Relaxed structures: GeHfO4

Films of GeHfO4 with (010) faces were cut to different thicknesses. Each has the bulk's composition, and bare surfaces. Indices refer to the conventional cell of the ordered crystal (P21/m). The in-plane lattice was held at the bulk's, and all atoms relaxed.

The (010) surface of GeHfO4 (P21/m), 3.9 Å film, relaxed in PBEsol (VASP):
12
Lattice="8.9116 0.0005 0 -0.0101 6.1214 0 0 0 14.9465" pbc="T T F"
O 4.901 3.068 6.271
O 8.434 6.121 6.287
O 2.135 1.388 6.642
O 2.1 4.688 6.65
Hf 3.079 3.048 6.972
Ge 1.176 6.108 6.999
Ge 7.725 0.014 7.947
Hf 5.822 3.074 7.975
O 6.802 1.434 8.296
O 6.766 4.733 8.305
O 0.467 0.001 8.659
O 4 3.054 8.675

The (010) surface of GeHfO4 (P21/m), 5.8 Å film, relaxed in PBEsol (VASP):
18
Lattice="8.9116 0.0005 0 -0.0101 6.1214 0 0 0 16.8931" pbc="T T F"
O 2.267 4.921 5.942
O 1.859 1.597 5.952
Hf 2.73 3.179 6.68
Ge 1.557 0.12 6.823
O 4.632 2.929 6.926
O 8.734 5.955 6.972
O 2.306 0.297 8.447
O 6.661 1.043 8.447
Hf 5.816 2.781 8.447
O 2.004 3.348 8.447
O 6.987 4.308 8.447
Ge 7.779 5.848 8.447
O 8.734 5.955 9.921
O 4.632 2.929 9.967
Ge 1.557 0.12 10.07
Hf 2.73 3.179 10.213
O 1.859 1.597 10.941
O 2.267 4.921 10.951

The (010) surface of GeHfO4 (P21/m), 7.8 Å film, relaxed in PBEsol (VASP):
24
Lattice="8.9116 0.0005 0 -0.0101 6.1214 0 0 0 18.8396" pbc="T T F"
O 2.128 1.396 6.34
O 2.11 4.708 6.341
O 4.972 3.062 6.401
O 8.405 0.003 6.506
Hf 3.079 3.057 6.695
Ge 1.211 6.115 6.802
Hf 5.77 3.062 8.231
Ge 7.816 0.003 8.268
O 6.852 1.47 8.298
O 6.843 4.658 8.298
O 3.583 3.059 8.562
O 0.797 6.117 8.588
O 8.104 0.005 10.252
O 5.318 3.063 10.278
O 2.058 1.464 10.541
O 2.05 4.652 10.542
Hf 3.131 3.06 10.608
Ge 1.086 6.118 10.572
Ge 7.69 0.007 12.038
Hf 5.823 3.065 12.145
O 0.496 6.119 12.334
O 3.93 3.06 12.439
O 6.792 1.414 12.498
O 6.773 4.726 12.5
